Computed properties of Sr2LiAl7 (P-4m2)

Sr2LiAl7 was modelled from Sr2MgAl7 (P-4m2) by replacing Mg by Li.

Structure relaxed by PBEsol in the program GPAW. Relaxed separately: the hybrid HSE06 (VASP), the machine-learned potential MACE-MPA-0 and r2SCAN (VASP).

Computing times, on virtual CPUs of a shared Intel Xeon server
Method | k-points | One run
PBEsol (GPAW) | 8×8×3 | 2.4 min on 2 CPUs
r2SCAN (VASP) | 8×8×3 | not given
OFR2 (VASP) | 8×8×3 | not given
HSE06 (VASP) | 8×8×4 | not given
MACE-MPA-0 | n/a | under 1 s on 1 CPU
One run is the wall time to compute the 10-atom cell from scratch, at fixed geometry with those k-points, plus any analysis of its bands, orbitals and charges, which differs between methods. HSE06 (VASP) takes its exact exchange from every second k-point along each axis.

HSE06 tends to make a metal's bands too wide and its moments too large, so a GGA is often nearer to measurement. The density of states is a broadened average over interpolated bands, and can be 20% or more from the value at the Fermi level itself.

The crystal is tetragonal (P-4m2). Its primitive cell in extended XYZ format, in Å:
10
Lattice="4.3818 0 0 0 4.3818 0 0 0 11.4302" pbc="T T T"
Li 0 0 0
Al 2.191 2.191 0
Al 2.191 2.191 5.715
Al 0 0 5.715
Al 0 2.191 7.29
Al 2.191 0 4.14
Al 0 2.191 9.905
Al 2.191 0 1.526
Sr 0 2.191 2.888
Sr 2.191 0 8.542

Formation energy (eV/atom): PBEsol gives −0.206, HSE06 gives −0.254, MACE-MPA-0 gives −0.218, r2SCAN gives −0.251
Volume per atom (Å³): PBEsol gives 21.95, HSE06 gives 22.29, MACE-MPA-0 gives 22.19, r2SCAN gives 22.31
Bulk modulus (GPa): PBEsol gives 52, MACE-MPA-0 gives 49
Density of states at E_F (states/eV per atom): PBEsol gives 0.33, HSE06 gives 0.24, r2SCAN gives 0.31
Shear modulus (GPa): PBEsol gives 35, MACE-MPA-0 gives 29
Debye temperature from elasticity (K): PBEsol gives 415, MACE-MPA-0 gives 382
Highest phonon at Γ (cm⁻¹): PBEsol gives 387, MACE-MPA-0 gives 346

It has no band gap in PBEsol. It has none in HSE06 either. With 10×10×4 k-points in place of 8×8×3, PBEsol gives a density of states at E_F of 0.30 states/eV per atom.

At 0 K, PBEsol finds no imaginary vibration at the zone centre.